Relaxed structures: Si2S3Se

The S and Se atoms of Si2S3Se were arranged in different patterns on the sites that they share. All patterns used one cell of 12 atoms with 8 of these sites, and the atoms and the lattice relaxed.

Si2S3Se (P1), Cm order, relaxed in HSE06+D3 (VASP):
12
Lattice="5.8685 -2.804 0.134 3.0618 2.805 5.0259 -2.8065 -5.6062 4.8888" pbc="T T T"
S 2.632 -5.606 3.494
S 2.632 0.002 3.495
S -1.264 -5.606 4.412
S 4.604 -2.802 4.547
Si 3.061 -7.025 5.023
Si 3.061 -4.188 5.024
Si 3.061 -1.417 5.025
Si 3.061 1.42 5.026
S 1.498 -2.803 5.428
S 7.366 0.001 5.564
Se 3.531 -5.607 6.726
Se 3.531 0.001 6.728

Si2S3Se (P1), Cm order, relaxed in rev-vdW-DF2 (VASP):
12
Lattice="5.5337 -2.8196 -0.0178 2.7607 2.8185 4.8177 -2.773 -5.6402 4.8379" pbc="T T T"
S 2.352 -5.641 3.254
S 2.352 -0.001 3.253
S -1.214 -5.64 4.328
S 4.32 -2.821 4.309
Si 2.761 -7.066 4.816
Si 2.761 -4.214 4.815
Si 2.761 -1.427 4.815
Si 2.761 1.425 4.814
S 6.719 -0.001 5.241
S 1.185 -2.821 5.26
Se 3.197 -5.64 6.558
Se 3.197 -0.001 6.557

Si2S3Se (P-1), P-1 order with 50% unlike pairs, relaxed in rev-vdW-DF2 (VASP):
{"group": "P-1", "cell": {"a": 6.223, "b": 6.276, "c": 7.877, "alpha": 91.16, "beta": 90.29, "gamma": 101.43}, "sites": [["S", "2i", 0.0043, 0.7772, 0.3893], ["S", "2i", 0.0346, 0.2595, 0.1484], ["S", "2i", 0.4828, 0.7217, 0.1081], ["Se", "2i", 0.4967, 0.7666, 0.634], ["Si", "2i", 0.1297, 0.1215, 0.3781], ["Si", "2i", 0.3825, 0.3747, 0.1252]]}

Si2S3Se (P-1), P-1 order with 50% unlike pairs, relaxed in r2SCAN+D3(BJ) (VASP):
{"group": "P-1", "cell": {"a": 6.257, "b": 6.289, "c": 7.886, "alpha": 89.42, "beta": 89.92, "gamma": 77.58}, "sites": [["S", "2i", 0.0151, 0.7196, 0.3948], ["S", "2i", 0.4625, 0.2596, 0.3494], ["S", "2i", 0.4958, 0.7795, 0.1075], ["Se", "2i", 0.0014, 0.2344, 0.1367], ["Si", "2i", 0.1177, 0.3751, 0.3748], ["Si", "2i", 0.3708, 0.1219, 0.1219]]}

Si2S3Se (P1), P1 order, relaxed in HSE06+D3 (VASP):
12
Lattice="5.8908 -2.807 0.1097 3.0713 2.8121 5.0112 -2.8127 -5.596 4.8785" pbc="T T T"
Se 2.612 -5.61 3.271
S 2.618 -0.007 3.486
Se -1.08 -5.633 4.461
S 4.599 -2.787 4.576
Si 3.095 -7.018 4.984
Si 3.039 -4.179 4.973
Si 3.045 -1.408 5.024
Si 3.095 1.36 5.045
S 1.487 -2.796 5.433
S 7.456 -0.029 5.58
S 3.446 -5.584 6.521
S 3.485 -0.045 6.595

Si2S3Se (P1), P1 order, relaxed in rev-vdW-DF2 (VASP):
12
Lattice="5.5494 -2.8223 -0.0452 2.7625 2.8209 4.7968 -2.7818 -5.6364 4.8367" pbc="T T T"
Se 2.358 -5.654 3.032
S 2.308 -0.015 3.252
S 4.298 -2.805 4.321
Se -1.034 -5.682 4.376
Si 2.786 -7.067 4.795
Si 2.733 -4.21 4.773
Si 2.73 -1.423 4.814
Si 2.778 1.361 4.837
S 6.785 -0.031 5.249
S 1.163 -2.822 5.266
S 3.112 -5.618 6.358
S 3.166 -0.053 6.412

Si2S3Se (P1), P1 order, relaxed in r2SCAN+D3(BJ) (VASP):
12
Lattice="5.6113 -2.7929 -0.0038 2.8283 2.7894 4.8285 -2.7834 -5.5907 4.8415" pbc="T T T"
Se 2.407 -5.605 3.098
S 2.372 -0.023 3.301
Se -1.054 -5.635 4.397
S 4.354 -2.786 4.378
Si 2.844 -7.005 4.835
Si 2.797 -4.175 4.814
Si 2.797 -1.414 4.852
Si 2.843 1.343 4.868
S 1.239 -2.798 5.291
S 6.923 -0.033 5.304
S 3.182 -5.572 6.381
S 3.235 -0.053 6.431

Si2S3Se (P-1), P-1 order with 0% unlike pairs, relaxed in HSE06+D3 (VASP):
{"group": "P-1", "cell": {"a": 6.503, "b": 6.515, "c": 7.916, "alpha": 90.15, "beta": 90.2, "gamma": 104.13}, "sites": [["S", "2i", 0.2104, 0.9851, 0.8981], ["S", "2i", 0.2405, 0.4568, 0.1415], ["S", "2i", 0.2579, 0.0351, 0.3486], ["Se", "2i", 0.2709, 0.5101, 0.609], ["Si", "2i", 0.1249, 0.123, 0.1226], ["Si", "2i", 0.3718, 0.3698, 0.3695]]}

Si2S3Se (P-1), P-1 order with 0% unlike pairs, relaxed in rev-vdW-DF2 (VASP):
{"group": "P-1", "cell": {"a": 6.213, "b": 6.215, "c": 7.899, "alpha": 90.34, "beta": 90.39, "gamma": 99.9}, "sites": [["S", "2i", 0.0211, 0.7779, 0.3936], ["S", "2i", 0.0217, 0.2632, 0.1478], ["S", "2i", 0.4686, 0.2384, 0.3638], ["Se", "2i", 0.4892, 0.7432, 0.115], ["Si", "2i", 0.1226, 0.1258, 0.3777], ["Si", "2i", 0.3693, 0.3729, 0.1308]]}

Si2S3Se (P-1), P-1 order with 0% unlike pairs, relaxed in r2SCAN+D3(BJ) (VASP):
{"group": "P-1", "cell": {"a": 6.254, "b": 6.26, "c": 7.863, "alpha": 90.09, "beta": 90.09, "gamma": 101.22}, "sites": [["S", "2i", 0.0195, 0.7811, 0.3954], ["S", "2i", 0.0255, 0.2615, 0.1493], ["S", "2i", 0.4659, 0.2387, 0.3618], ["Se", "2i", 0.4888, 0.7384, 0.1129], ["Si", "2i", 0.1229, 0.1252, 0.3776], ["Si", "2i", 0.3696, 0.3723, 0.1308]]}
